Relaxed structures: NaRhSe2

In NaRhSe2, a fraction x of the Rh atoms was replaced by In. Every composition used one cell of 16 atoms with 4 of these sites, and the atoms and the lattice relaxed.

NaRhSe2 (R-3m), relaxed in HSE06:
{"group": "R-3m", "cell": {"a": 3.757, "c": 19.935}, "sites": [["Na", "3a", 0, 0, 0], ["Rh", "3b", 0, 0, 0.5], ["Se", "6c", 0, 0, 0.2295]]}

Na4InRh3Se8 (R-3m), relaxed in PBEsol:
{"group": "R-3m", "cell": {"a": 7.635, "c": 19.975}, "sites": [["In", "3b", 0, 0, 0.5], ["Na", "3a", 0, 0, 0], ["Na", "9e", 0, 0.5, 0], ["Rh", "9d", 0, 0.5, 0.5], ["Se", "6c", 0, 0, 0.2271], ["Se", "18h", 0.0229, 0.5115, 0.767]]}

Na4InRh3Se8 (R-3m), relaxed in r2SCAN:
{"group": "R-3m", "cell": {"a": 7.664, "c": 20.088}, "sites": [["In", "3a", 0, 0, 0], ["Na", "3b", 0, 0, 0.5], ["Na", "9d", 0, 0.5, 0.5], ["Rh", "9e", 0, 0.5, 0], ["Se", "6c", 0, 0, 0.2711], ["Se", "18h", 0.0204, 0.5102, 0.2659]]}

Na2InRhSe4 (P2/m), relaxed in HSE06:
{"group": "P2/m", "cell": {"a": 6.713, "b": 3.87, "c": 7.186, "beta": 107.84}, "sites": [["In", "1f", 0, 0.5, 0.5], ["Na", "1a", 0, 0, 0], ["Na", "1e", 0.5, 0.5, 0], ["Rh", "1g", 0.5, 0, 0.5], ["Se", "2m", 0.26, 0, 0.7121], ["Se", "2n", 0.2904, 0.5, 0.3069]]}

Na2InRhSe4 (P2/m), relaxed in PBEsol:
{"group": "P2/m", "cell": {"a": 6.712, "b": 3.863, "c": 7.12, "beta": 107.86}, "sites": [["In", "1f", 0, 0.5, 0.5], ["Na", "1a", 0, 0, 0], ["Na", "1e", 0.5, 0.5, 0], ["Rh", "1g", 0.5, 0, 0.5], ["Se", "2m", 0.2619, 0, 0.7134], ["Se", "2n", 0.2928, 0.5, 0.3082]]}

Na2InRhSe4 (P2/m), relaxed in r2SCAN:
{"group": "P2/m", "cell": {"a": 6.738, "b": 3.883, "c": 7.145, "beta": 107.96}, "sites": [["In", "1f", 0, 0.5, 0.5], ["Na", "1a", 0, 0, 0], ["Na", "1e", 0.5, 0.5, 0], ["Rh", "1g", 0.5, 0, 0.5], ["Se", "2m", 0.2597, 0, 0.7151], ["Se", "2n", 0.2887, 0.5, 0.3039]]}

Na4In3RhSe8 (R-3m), relaxed in PBEsol:
{"group": "R-3m", "cell": {"a": 7.842, "c": 20.642}, "sites": [["In", "9e", 0, 0.5, 0], ["Na", "3b", 0, 0, 0.5], ["Na", "9d", 0, 0.5, 0.5], ["Rh", "3a", 0, 0, 0], ["Se", "6c", 0, 0, 0.2564], ["Se", "18h", 0.0245, 0.5122, 0.7349]]}

Na4In3RhSe8 (R-3m), relaxed in r2SCAN:
{"group": "R-3m", "cell": {"a": 7.885, "c": 20.666}, "sites": [["In", "9e", 0, 0.5, 0], ["Na", "3b", 0, 0, 0.5], ["Na", "9d", 0, 0.5, 0.5], ["Rh", "3a", 0, 0, 0], ["Se", "6c", 0, 0, 0.2567], ["Se", "18h", 0.0218, 0.5109, 0.7359]]}

NaInSe2 (R-3m), relaxed in HSE06:
{"group": "R-3m", "cell": {"a": 3.991, "c": 20.99}, "sites": [["In", "3b", 0, 0, 0.5], ["Na", "3a", 0, 0, 0], ["Se", "6c", 0, 0, 0.2397]]}
